Relaxed structures: ZnSiO3

In ZnSiO3, one Zn atom in 8 was replaced by B, Sb or Bi. All runs used one cell of 40 atoms, in which the atoms and the lattice relaxed.

B substituting for Zn in ZnSiO3 (R-3), 1 in 8, relaxed in r2SCAN (VASP):
{"group": "R3", "cell": {"a": 9.474, "c": 14.198}, "sites": [["B", "3a", 0, 0, 0.074], ["O", "9b", 0.0005, 0.3083, 0.9406], ["O", "9b", 0.0016, 0.6895, 0.0697], ["O", "9b", 0.0229, 0.1671, 0.7397], ["O", "9b", 0.0243, 0.8546, 0.5977], ["O", "9b", 0.1439, 0.6714, 0.5935], ["O", "9b", 0.1488, 0.0004, 0.0703], ["O", "9b", 0.1608, 0.1468, 0.2678], ["O", "9b", 0.1782, 0.0321, 0.4086], ["Si", "3a", 0, 0, 0.3381], ["Si", "3a", 0, 0, 0.6623], ["Si", "9b", 0.0007, 0.5035, 0.3374], ["Si", "9b", 0.1601, 0.8222, 0.9938], ["Zn", "3a", 0, 0, 0.8648], ["Zn", "9b", 0.0029, 0.4972, 0.8711], ["Zn", "9b", 0.0031, 0.5038, 0.13]]}

B substituting for Zn in ZnSiO3 (R-3), 1 in 8, relaxed in PBEsol (VASP):
{"group": "R3", "cell": {"a": 9.499, "c": 14.172}, "sites": [["B", "3a", 0, 0, 0.0728], ["O", "9b", 0.0004, 0.3088, 0.9396], ["O", "9b", 0.0004, 0.149, 0.0695], ["O", "9b", 0.0013, 0.6896, 0.0706], ["O", "9b", 0.0225, 0.1667, 0.7401], ["O", "9b", 0.0246, 0.8548, 0.5972], ["O", "9b", 0.144, 0.6717, 0.5928], ["O", "9b", 0.1608, 0.1469, 0.2678], ["O", "9b", 0.1789, 0.0324, 0.4096], ["Si", "3a", 0, 0, 0.3385], ["Si", "3a", 0, 0, 0.6626], ["Si", "9b", 0.0006, 0.5032, 0.3373], ["Si", "9b", 0.1601, 0.8229, 0.9943], ["Zn", "3a", 0, 0, 0.865], ["Zn", "9b", 0.002, 0.4979, 0.8718], ["Zn", "9b", 0.0027, 0.5034, 0.1299]]}

Sb substituting for Zn in ZnSiO3 (R-3), 1 in 8, relaxed in r2SCAN (VASP):
{"group": "R3", "cell": {"a": 9.524, "c": 14.645}, "sites": [["O", "9b", 0.0017, 0.1842, 0.0568], ["O", "9b", 0.0033, 0.3164, 0.9296], ["O", "9b", 0.0184, 0.1636, 0.7327], ["O", "9b", 0.0272, 0.858, 0.5968], ["O", "9b", 0.0301, 0.6688, 0.7337], ["O", "9b", 0.1424, 0.672, 0.5911], ["O", "9b", 0.1605, 0.1501, 0.2794], ["O", "9b", 0.1762, 0.0281, 0.412], ["Sb", "3a", 0, 0, 0.1375], ["Si", "3a", 0, 0, 0.3522], ["Si", "3a", 0, 0, 0.6628], ["Si", "9b", 0.0025, 0.4992, 0.3315], ["Si", "9b", 0.1639, 0.8302, 0.9951], ["Zn", "3a", 0, 0, 0.874], ["Zn", "9b", 0.1628, 0.8247, 0.4576], ["Zn", "9b", 0.1683, 0.8278, 0.2082]]}

Sb substituting for Zn in ZnSiO3 (R-3), 1 in 8, relaxed in PBEsol (VASP):
{"group": "R3", "cell": {"a": 9.567, "c": 14.55}, "sites": [["O", "9b", 0.0022, 0.1884, 0.0601], ["O", "9b", 0.0024, 0.315, 0.9288], ["O", "9b", 0.0185, 0.1632, 0.7338], ["O", "9b", 0.028, 0.8586, 0.5963], ["O", "9b", 0.0292, 0.6676, 0.7349], ["O", "9b", 0.1438, 0.6719, 0.5923], ["O", "9b", 0.1607, 0.1502, 0.2758], ["O", "9b", 0.1752, 0.0277, 0.4104], ["Sb", "3a", 0, 0, 0.1384], ["Si", "3a", 0, 0, 0.3504], ["Si", "3a", 0, 0, 0.6634], ["Si", "9b", 0.0022, 0.4991, 0.3323], ["Si", "9b", 0.1642, 0.8304, 0.9948], ["Zn", "3a", 0, 0, 0.8728], ["Zn", "9b", 0.163, 0.8254, 0.4577], ["Zn", "9b", 0.1715, 0.8272, 0.2077]]}

Bi substituting for Zn in ZnSiO3 (R-3), 1 in 8, relaxed in r2SCAN (VASP):
{"group": "R3", "cell": {"a": 9.564, "c": 14.648}, "sites": [["Bi", "3a", 0, 0, 0.1421], ["O", "9b", 0.0026, 0.1944, 0.059], ["O", "9b", 0.0033, 0.3159, 0.928], ["O", "9b", 0.0179, 0.1626, 0.7327], ["O", "9b", 0.0292, 0.8598, 0.5971], ["O", "9b", 0.0299, 0.6681, 0.734], ["O", "9b", 0.144, 0.672, 0.5933], ["O", "9b", 0.1608, 0.1505, 0.277], ["O", "9b", 0.1737, 0.027, 0.4103], ["Si", "3a", 0, 0, 0.3523], ["Si", "3a", 0, 0, 0.6638], ["Si", "9b", 0.0024, 0.4981, 0.3321], ["Si", "9b", 0.1645, 0.8307, 0.9947], ["Zn", "3a", 0, 0, 0.8745], ["Zn", "9b", 0.1635, 0.8245, 0.4567], ["Zn", "9b", 0.1745, 0.3493, 0.2074]]}

Bi substituting for Zn in ZnSiO3 (R-3), 1 in 8, relaxed in PBEsol (VASP):
{"group": "R3", "cell": {"a": 9.596, "c": 14.577}, "sites": [["Bi", "3a", 0, 0, 0.1411], ["O", "9b", 0.0026, 0.315, 0.9274], ["O", "9b", 0.0028, 0.1966, 0.0612], ["O", "9b", 0.0179, 0.1623, 0.7334], ["O", "9b", 0.0294, 0.6673, 0.7351], ["O", "9b", 0.0294, 0.8598, 0.5965], ["O", "9b", 0.1448, 0.6718, 0.5939], ["O", "9b", 0.1608, 0.1506, 0.2749], ["O", "9b", 0.1735, 0.0269, 0.4096], ["Si", "3a", 0, 0, 0.351], ["Si", "3a", 0, 0, 0.6639], ["Si", "9b", 0.0024, 0.4982, 0.3325], ["Si", "9b", 0.165, 0.8308, 0.9947], ["Zn", "3a", 0, 0, 0.8734], ["Zn", "9b", 0.1635, 0.8251, 0.4569], ["Zn", "9b", 0.1746, 0.3499, 0.2074]]}
